Ti2ZrSeTe5 (P3m1)

Ti2ZrSeTe5 was built from Hf2ZrSeTe5 (P3m1; itself made from HfTe2 by substitution) by replacing Hf by Ti.

Method
VASP relaxed the cell in r2SCAN+D3(BJ), with PBE PAW potentials (Ti_sv, Se, Zr_sv, Te), a 450 eV cutoff, Gaussian smearing of 0.1 eV. That geometry also served for the hybrid HSE06+D3(BJ) (VASP) and vdW-DF3-opt2 (Quantum ESPRESSO). A copy was also relaxed with rev-vdW-DF2 (VASP).

Computing times, on virtual CPUs of a shared AMD EPYC server
Method | k-points | One run
r2SCAN+D3(BJ) (VASP) | 9×9×2 | not given
r2SCAN+D3(BJ) (GPAW) | 9×9×2 | 4 min on 8 CPUs
rev-vdW-DF2 (VASP) | 9×9×2 | not given
vdW-DF3-opt2 (Quantum ESPRESSO) | 9×9×2 | not given
r2SCAN+rVV10 (VASP) | 9×9×2 | not given
HSE06+D3(BJ) (VASP) | 8×8×2 | not given
One run is the wall time to compute the 9-atom cell from scratch, at fixed geometry with those k-points, plus any analysis of its bands, orbitals and charges, which differs between methods. HSE06+D3(BJ) (VASP) takes its exact exchange from every second k-point along each axis.

HSE06+D3(BJ) tends to make a metal's bands too wide and its moments too large, so a GGA is often nearer to measurement. vdW-DF3-opt2 is a nonlocal van der Waals functional of the third generation, whose exchange and kernel were fitted together to molecular dimers. The density of states is a broadened average over interpolated bands, and can be 20% or more from the value at the Fermi level itself.

Structure
Trigonal, P3m1 (No. 156), with a = 3.797 Å, c = 19.685 Å
Se 1b (1/3, 2/3, 0.4157)
Zr 1a (0, 0, 0.0004)
Te 1b (1/3, 2/3, 0.0949), 1c (2/3, 1/3, 0.2588), 1c (2/3, 1/3, 0.5730), 1b (1/3, 2/3, 0.7445), 1c (2/3, 1/3, 0.9059)
Ti 1a (0, 0, 0.3480), 1a (0, 0, 0.6588)

Properties
Method | Formation energy (eV/atom) | Volume per atom (Å³) | Density of states at E_F (states/eV per atom)
r2SCAN+D3(BJ) | −0.967 | 27.31 | 0.38
HSE06+D3(BJ) | n/a | n/a | 0.22
rev-vdW-DF2 | −0.837 | 26.66 | 0.47
vdW-DF3-opt2 | n/a | n/a | 0.45

It has no band gap in r2SCAN+D3(BJ), and the states at the Fermi level are mainly Ti d. It has none in HSE06+D3(BJ) either.